Cubic Ho4CoCd from first principles

The starting structure is Materials Project mp-570404.

Method
VASP relaxed the atoms and the lattice in PBE, with PBE PAW potentials (Co, Cd, Ho_3), a 520 eV cutoff, Gaussian smearing of 0.1 eV and 4×4×4 k-points along the computed cell's own vectors. The spins are collinear and spin–orbit coupling is left out, so no moment has an orbital part. An atom's moment is the part within a sphere round it, so the atoms' moments needn't add up to the cell's.

Computing times, on virtual CPUs of a shared Intel Xeon server
Method | k-points | Work | Runs | Total CPU time
PBE (VASP) | 4×4×4 | 1 cell of 24 atoms, relaxed | 4 | 5.6 h
A total includes any relaxation, mostly from another method's geometry, and further runs for band edges, spin states, other properties or references, whose cells and meshes can differ.

The 4f electrons of Ho are frozen in the core, as in Ho³⁺, so no computed moment includes theirs. By Hund's rules the free ion has 10 μB, from spin and orbit together, and a crystal's field can lower that. The PBE formation energy is against the pure elements, each relaxed by the same method, and has no fitted corrections. In a test on known compounds, such values lay typically 0.05 eV per atom from measured enthalpies, and over 0.18 in one case of ten. It doesn't show whether the crystal is stable against other compounds.

Structure
The crystal is cubic, F-43m (No. 216), with a = 13.361 Å. These and the sites are of the conventional cell, and the computed one has 24 atoms.

Element | Site | Position | Spin moment in PBE, without the 4f electrons of Ho (μB)
Co | 16e | 0.1091, 0.1091, 0.1091 | 0.00
Cd | 16e | 0.1694, 0.1694, 0.6694 | 0.00
Ho | 24f | 0, 0, 0.3118 | 0.00
Ho | 24g | 0.0617, 1/4, 1/4 | 0.00
Ho | 16e | 0.0961, 0.0961, 0.9039 | 0.00

Results
Net spin moment of the 24-atom cell, without the 4f electrons of Ho: PBE gives 0.00 μB
Formation energy: PBE gives −0.258 eV/atom
Volume: PBE gives 24.85 Å³ per atom

In PBE the state given has no atom with a moment of 0.1 μB or more, and no gap or one of under 0.1 eV. Its spins started with sizes of 2.5 μB on Co. The crystal was first relaxed from a start with parallel spins, and two other patterns of signs were then tried at that geometry. Both ended with much the same moments as the first. An order that wasn't tried may lie lower. The relaxation kept the symmetry of the atoms and their starting spins. Any distortions of under 0.02 Å were then averaged out.